Zr7Cr (Cmmm)

Zr7Cr was modelled from Ta7Mo (Cmmm) by replacing Mo by Cr, then replacing Ta by Zr.

How was it computed?
We optimised the atoms and lattice with plane-wave r2SCAN in our DFT code, keeping the symmetry. For comparison we relaxed it with the hybrid HSE06 (our DFT code), PBEsol (our DFT code) and the machine-learned potential SevenNet-0.

Computing times, on virtual CPUs of a shared AMD EPYC server
Method | k-points | One run
r2SCAN (our DFT code) | 7×7×13 | 2 min on 1 CPU
PBEsol (our DFT code) | 7×7×13 | 75 s on 1 CPU
r2SCAN (our DFT code, second run) | 7×7×13 | 73 s on 1 CPU
MS1 (VASP) | 7×7×13 | not given
HSE06 (our DFT code) | 6×6×11 | 64 s on 8 CPUs
SevenNet-0 | n/a | under 1 s on 1 CPU
One run is the wall time to compute the 8-atom cell from scratch, at fixed geometry with those k-points, plus any analysis of its bands, orbitals and charges, which differs between methods.

The properties listed below are for a state with no moment on Cr. HSE06 tends to make a metal's bands too wide and its moments too large, so a GGA is often nearer to measurement. The density of states is a broadened average over interpolated bands, and can be 20% or more from the value at the Fermi level itself.

Where are the atoms?
The crystal is orthorhombic (Cmmm). Its primitive cell in extended XYZ format, in Å:
8
Lattice="0 3.7079 -7.012 0 3.7079 7.012 3.3398 0 0" pbc="T T T"
Cr 0 3.708 0
Zr 0 0 0
Zr 0 3.708 -3.744
Zr 0 3.708 3.744
Zr 1.67 5.262 -1.575
Zr 1.67 2.154 1.575
Zr 1.67 5.262 1.575
Zr 1.67 2.154 -1.575

What does the calculation predict?
Property | r2SCAN | HSE06 | PBEsol | SevenNet-0
Formation energy (eV/atom) | 0.118 | 0.215 | 0.066 | 0.091
Volume per atom (Å³) | 21.71 | 21.83 | 20.72 | 22.09
Bulk modulus (GPa) | n/a | n/a | 101 | n/a
Density of states at E_F (states/eV per atom) | 1.22 | 0.87 | 1.29 | n/a
Shear modulus (GPa) | n/a | n/a | 34 | n/a
Debye temperature from elasticity (K) | n/a | n/a | 270 | n/a
Highest phonon at Γ (cm⁻¹) | 210 | 214 | 207 | 140

It has no band gap in r2SCAN, and the states at the Fermi level are mainly Zr d. It has none in HSE06 either.

What is known of its stability?
At 0 K, r2SCAN finds no imaginary vibration at the zone centre, though SevenNet-0 finds it unstable against strain. In r2SCAN it is unstable against its elements.